Eu2Ru5Ge9 (I4/mmm)

The starting structure is that of Sm2Ru5Ga9 (I4/mmm), with Sm replaced by Eu, and Ga replaced by Ge.

Method
VASP relaxed the atoms and the lattice in PBE+U, with PBE PAW potentials (Ge_d, Ru_pv, Eu), a 520 eV cutoff, Gaussian smearing of 0.1 eV, U = 6 eV on Eu f and 5×5×5 k-points along the computed cell's own vectors. The spins are collinear and spin–orbit coupling is left out, so no moment has an orbital part. An atom's moment is the part within a sphere round it, so the atoms' moments needn't add up to the cell's. In a test, a search of spin orders like the one below ended with antiparallel spins for three in four known antiferromagnets, and with parallel ones for seven in eight ferromagnets.

Computing times, on virtual CPUs of a shared Intel Xeon server
Method | k-points | Work | Runs | Total CPU time
PBE+U (VASP) | 5×5×5 | 1 cell of 16 atoms, relaxed | 6 | 24 h
A total includes any relaxation, mostly from another method's geometry, and further runs for band edges, spin states, other properties or references, whose cells and meshes can differ.

The PBE+U formation energy is against the pure elements, each relaxed by the same method, and has no fitted corrections. In a test on known compounds, such values lay typically 0.05 eV per atom from measured enthalpies, and over 0.18 in one case of ten. It doesn't show whether the crystal is stable against other compounds.

Results
Net spin moment of the 16-atom cell: PBE+U gives 0.00 μB
Formation energy: PBE+U gives −0.154 eV/atom
Volume: PBE+U gives 17.08 Å³ per atom

In PBE+U the state given has antiparallel spins that cancel, and no gap or one of under 0.1 eV. Its spins started with sizes of 7 μB on Eu. The crystal was first relaxed from a start with parallel spins, and one other pattern of signs was then tried at that geometry. That lay 4 meV per atom of Eu below the first state, so it was relaxed in its turn and is the one given. The first had parallel spins, with a net moment of 13.58 μB for this cell. So small a difference leaves the true order open. The relaxation kept the symmetry of the atoms and their starting spins. Any distortions of under 0.02 Å were then averaged out.

Structure
The crystal is tetragonal (I4/mmm). Its 16-atom cell in JSON:
{"lattice_angstrom": [[0.0, -6.1821, 0.0], [-6.1821, 0.0, 0.0], [3.091, -3.091, -7.15]], "species": ["Ge", "Ge", "Ge", "Ge", "Ge", "Ge", "Ge", "Ge", "Ge", "Ru", "Ru", "Ru", "Ru", "Ru", "Eu", "Eu"], "fractional": [[0.6328, 0.3672, 0.2956], [0.3672, 0.0716, 0.7044], [0.0716, 0.9284, 0.2956], [0.6328, 0.9284, 0.2956], [0.3672, 0.6328, 0.7044], [0.9284, 0.0716, 0.7044], [0.9284, 0.6328, 0.7044], [0.5, 0.5, 0.0], [0.0716, 0.3672, 0.2956], [0.2808, 0.7192, 0.4383], [0.7192, 0.2808, 0.5617], [0.75, 0.75, 0.5], [0.25, 0.25, 0.5], [0.0, 0.0, 0.0], [0.0, 0.5, 0.0], [0.5, 0.0, 0.0]]}

Spin moments in μB, in the same order of atoms:
PBE+U: 0.00 0.00 0.00 0.00 0.00 0.00 0.00 0.00 0.00 0.00 0.00 0.00 0.00 0.00 6.67 −6.67